Sc8InGaN10 (P-1)

This crystal was modelled from Sc4InN5 (C2/m; itself made from ScN by substitution) by replacing 50% of the In by Al in an ordered pattern, then replacing Al by Ga.

How was it computed?
VASP relaxed the cell in PBE, with PBE PAW potentials (N, Sc_sv, Ga_d, In_d), a 520 eV cutoff, Gaussian smearing of 0.02 eV. That geometry also served for the hybrid HSE06 (VASP). A copy was also relaxed with the machine-learned potential MACE-MPA-0.

Computing times, on virtual CPUs of a shared server
Method | k-points | One run
PBE (VASP) | 4×4×3 | 5.5 min on 2 CPUs
HSE06 (VASP) | 2×2×2 | 12 min on 8 CPUs
MACE-MPA-0 | n/a | under 1 s on 1 CPU
One run is the wall time to compute the 20-atom cell from scratch, at fixed geometry with those k-points, plus any analysis of its bands, orbitals and charges, which differs between methods.

Where are the atoms?
data_Sc8InGaN10
_symmetry_space_group_name_H-M 'P-1'
_symmetry_Int_Tables_number 2
_cell_length_a 5.518
_cell_length_b 6.404
_cell_length_c 7.162
_cell_angle_alpha 102.9
_cell_angle_beta 97.65
_cell_angle_gamma 106.84
loop_
_atom_site_label
_atom_site_fract_x
_atom_site_fract_y
_atom_site_fract_z
N1 0.1985 0.6404 0.3985
N2 0.1942 0.1562 0.3993
N3 0.5999 0.4513 0.2016
N4 0.3959 0.0526 0.8095
N5 0.0009 0.7494 0.0028
Sc1 0.0993 0.6986 0.6993
Sc2 0.1019 0.2017 0.7006
Sc3 0.3003 0.5991 0.1009
Sc4 0.3011 0.1017 0.1013
Ga1 0.5 0.5 0.5
In1 0.5 0 0.5

What does the calculation predict?
Band gap (eV): PBE gives 0.59, HSE06 gives 1.64
Formation energy (eV/atom): PBE gives −1.466, MACE-MPA-0 gives −1.525
Volume per atom (Å³): PBE gives 11.54, MACE-MPA-0 gives 11.44
Bulk modulus (GPa): MACE-MPA-0 gives 189

In PBE the gap is indirect; the valence edge is mainly N p; the conduction edge is mainly Sc d.

What is known of its stability?
At 0 K, MACE-MPA-0 finds no imaginary vibration in a supercell of 80 atoms.